Relaxed structures: In4Al3P4Sb3

In In4Al3P4Sb3, every Sb atom was replaced by As or Bi. Each began in the structure of In4Al3P4Sb3, and the atoms and the lattice relaxed within its symmetry.

In4Al3P4Bi3 (R3m), held on the lattice of In4Al3P4Sb3, relaxed in r2SCAN:
{"group": "R3m", "cell": {"a": 4.25, "c": 73.003}, "sites": [["Al", "3a", 0, 0, 0.4258], ["Al", "3a", 0, 0, 0.5782], ["Al", "3a", 0, 0, 0.9971], ["Bi", "3a", 0, 0, 0.4626], ["Bi", "3a", 0, 0, 0.7455], ["Bi", "3a", 0, 0, 0.8978], ["In", "3a", 0, 0, 0.1471], ["In", "3a", 0, 0, 0.2875], ["In", "3a", 0, 0, 0.7062], ["In", "3a", 0, 0, 0.8588], ["P", "3a", 0, 0, 0.0292], ["P", "3a", 0, 0, 0.1814], ["P", "3a", 0, 0, 0.3224], ["P", "3a", 0, 0, 0.6102]]}

In4Al3P4Bi3 (R3m), held on the lattice of In4Al3P4Sb3, relaxed in PBEsol:
{"group": "R3m", "cell": {"a": 4.232, "c": 72.709}, "sites": [["Al", "3a", 0, 0, 0.4258], ["Al", "3a", 0, 0, 0.5784], ["Al", "3a", 0, 0, 0.9968], ["Bi", "3a", 0, 0, 0.4626], ["Bi", "3a", 0, 0, 0.7452], ["Bi", "3a", 0, 0, 0.8978], ["In", "3a", 0, 0, 0.1473], ["In", "3a", 0, 0, 0.2876], ["In", "3a", 0, 0, 0.706], ["In", "3a", 0, 0, 0.8588], ["P", "3a", 0, 0, 0.0291], ["P", "3a", 0, 0, 0.1816], ["P", "3a", 0, 0, 0.3225], ["P", "3a", 0, 0, 0.6104]]}
